Hexagonal GaAlNAs from first principles

This crystal was derived from GaAlNP (P-6m2; itself made from AlN by substitution) by replacing P by As.

How was it computed?
The geometry is from PBE (ABINIT, 35 Ha cutoff) under symmetry constraints. Values from the machine-learned potential SevenNet-0, revTPSS (VASP) and RPBE (VASP) follow a separate relaxation.

Computing times, on virtual CPUs of a shared server
Method | k-points | One run
PBE (ABINIT) | 11×11×7 | 3.1 min on 2 CPUs
RPBE (VASP) | 11×11×7 | not given
revTPSS (VASP) | 11×11×7 | not given
SevenNet-0 | n/a | under 1 s on 1 CPU
One run is the wall time to compute the 4-atom cell from scratch, at fixed geometry with those k-points, plus any analysis of its bands, orbitals and charges, which differs between methods.

A machine-learned potential finds that this structure, once disturbed, distorts and gains at least 538 meV per atom. The density of states is a broadened average over interpolated bands, and can be 20% or more from the value at the Fermi level itself. The orbitals' densities at the program's own Fermi level add up to more than the PBE density of states. Two such values in three are over 10% too low, and some by half.

Where are the atoms?
The crystal is hexagonal (P-6m2). Its primitive cell in POSCAR format:
GaAlNAs
1.0
3.8565 0 0
-1.9283 3.3399 0
0 0 5.3374
N Al As Ga
1 1 1 1
Direct
0.3333 0.6667 0.5
0 0 0.5
0 0 0
0.3333 0.6667 0

What does the calculation predict?
Method | Formation energy (eV/atom) | Volume per atom (Å³) | Density of states at E_F (states/eV per atom)
PBE | 0.194 | 17.19 | 0.05
SevenNet-0 | 0.210 | 17.53 | n/a
revTPSS | n/a | 16.61 | 0.04
RPBE | n/a | 17.60 | 0.05

It has no band gap in PBE, and the states at the Fermi level are mainly N p and As p.

What is known of its stability?
At 0 K, SevenNet-0 finds it unstable against strain. In PBE it is unstable against its elements.